Relaxed structures: Ni3Sn

Films of Ni3Sn with (100) faces were cut to different thicknesses. Each has the bulk's composition, and bare surfaces. The in-plane lattice was held at the bulk's, and all atoms relaxed.

Ni3Sn (I4/mmm), relaxed in r2SCAN:
{"group": "I4/mmm", "cell": {"a": 3.774, "c": 7.055}, "sites": [["Ni", "2a", 0, 0, 0], ["Ni", "4d", 0, 0.5, 0.25], ["Sn", "2b", 0, 0, 0.5]]}

Ni3Sn (I4/mmm), relaxed in r2SCAN+rVV10:
{"group": "I4/mmm", "cell": {"a": 3.759, "c": 7.034}, "sites": [["Ni", "2a", 0, 0, 0], ["Ni", "4d", 0, 0.5, 0.25], ["Sn", "2b", 0, 0, 0.5]]}

The (100) surface of Ni3Sn (I4/mmm), 3.8 Å film, relaxed in r2SCAN:
8
Lattice="3.7745 0 0 0 7.0544 0 0 0 14.8758" pbc="T T F"
Sn 1.887 0 5.956
Ni 0 2.119 6.782
Ni 0 4.936 6.782
Ni 1.887 3.527 7.047
Ni 0 0 7.828
Ni 1.887 1.409 8.094
Ni 1.887 5.646 8.094
Sn 0 3.527 8.92

The (100) surface of Ni3Sn (I4/mmm), 3.8 Å film, relaxed in PBEsol:
8
Lattice="3.7516 0 0 0 7.0724 0 0 0 14.8758" pbc="T T F"
Sn 1.876 0 5.999
Ni 0 2.081 6.758
Ni 0 4.991 6.758
Ni 1.876 3.536 6.989
Ni 0 0 7.887
Ni 1.876 1.455 8.118
Ni 1.876 5.617 8.118
Sn 0 3.536 8.877

The (100) surface of Ni3Sn (I4/mmm), 3.8 Å film, relaxed in r2SCAN+rVV10:
8
Lattice="3.7592 0 0 0 7.0342 0 0 0 14.8758" pbc="T T F"
Sn 1.88 0 5.989
Ni 0 2.081 6.759
Ni 0 4.953 6.759
Ni 1.88 3.517 6.999
Ni 0 0 7.877
Ni 1.88 1.436 8.116
Ni 1.88 5.598 8.116
Sn 0 3.517 8.887

The (100) surface of Ni3Sn (I4/mmm), 5.6 Å film, relaxed in r2SCAN:
12
Lattice="3.7745 0 0 0 7.0544 0 0 0 16.7516" pbc="T T F"
Sn 1.887 0 6.302
Ni 0 1.707 6.64
Ni 1.887 3.527 6.648
Ni 0 5.347 6.64
Ni 0 0 8.376
Ni 1.887 1.65 8.376
Sn 0 3.527 8.376
Ni 1.887 5.405 8.376
Ni 0 1.707 10.112
Ni 1.887 3.527 10.103
Ni 0 5.347 10.112
Sn 1.887 0 10.45

The (100) surface of Ni3Sn (I4/mmm), 5.6 Å film, relaxed in PBEsol:
12
Lattice="3.7516 0 0 0 7.0724 0 0 0 16.7516" pbc="T T F"
Sn 1.876 0 6.32
Ni 0 1.722 6.646
Ni 1.876 3.536 6.644
Ni 0 5.351 6.646
Ni 0 0 8.376
Ni 1.876 1.662 8.376
Sn 0 3.536 8.376
Ni 1.876 5.411 8.376
Ni 0 1.722 10.106
Ni 1.876 3.536 10.107
Ni 0 5.351 10.106
Sn 1.876 0 10.432

The (100) surface of Ni3Sn (I4/mmm), 5.6 Å film, relaxed in r2SCAN+rVV10:
12
Lattice="3.7592 0 0 0 7.0342 0 0 0 16.7516" pbc="T T F"
Sn 1.88 0 6.304
Ni 0 1.707 6.64
Ni 1.88 3.517 6.645
Ni 0 5.327 6.64
Ni 0 0 8.376
Ni 1.88 1.646 8.376
Sn 0 3.517 8.376
Ni 1.88 5.388 8.376
Ni 0 1.707 10.112
Ni 1.88 3.517 10.107
Ni 0 5.327 10.112
Sn 1.88 0 10.447

The (100) surface of Ni3Sn (I4/mmm), 7.5 Å film, relaxed in r2SCAN:
16
Lattice="3.7745 0 0 0 7.0544 0 0 0 18.6274" pbc="T T F"
Sn 1.887 0 6.303
Ni 0 1.728 6.618
Ni 1.887 3.527 6.633
Ni 0 5.327 6.618
Ni 1.887 1.723 8.339
Ni 1.887 5.332 8.339
Ni 0 0 8.36
Sn 0 3.527 8.407
Sn 1.887 0 10.221
Ni 0 1.804 10.289
Ni 1.887 3.527 10.267
Ni 0 5.25 10.289
Ni 0 0 11.994
Ni 1.887 1.8 12.009
Ni 1.887 5.255 12.009
Sn 0 3.527 12.325

The (100) surface of Ni3Sn (I4/mmm), 7.5 Å film, relaxed in PBEsol:
16
Lattice="3.7516 0 0 0 7.0724 0 0 0 18.6274" pbc="T T F"
Sn 1.876 0 6.326
Ni 0 1.746 6.628
Ni 1.876 3.536 6.64
Ni 0 5.326 6.628
Ni 1.876 1.731 8.346
Ni 1.876 5.341 8.346
Ni 0 0 8.357
Sn 0 3.536 8.417
Sn 1.876 0 10.21
Ni 0 1.805 10.281
Ni 1.876 3.536 10.27
Ni 0 5.267 10.281
Ni 0 0 11.988
Ni 1.876 1.79 11.999
Ni 1.876 5.283 11.999
Sn 0 3.536 12.302

The (100) surface of Ni3Sn (I4/mmm), 7.5 Å film, relaxed in r2SCAN+rVV10:
16
Lattice="3.7592 0 0 0 7.0342 0 0 0 18.6274" pbc="T T F"
Sn 1.88 0 6.309
Ni 0 1.73 6.62
Ni 1.88 3.517 6.633
Ni 0 5.304 6.62
Ni 1.88 1.72 8.342
Ni 1.88 5.314 8.342
Ni 0 0 8.358
Sn 0 3.517 8.412
Sn 1.88 0 10.215
Ni 0 1.797 10.285
Ni 1.88 3.517 10.269
Ni 0 5.237 10.285
Ni 0 0 11.994
Ni 1.88 1.787 12.007
Ni 1.88 5.248 12.007
Sn 0 3.517 12.318
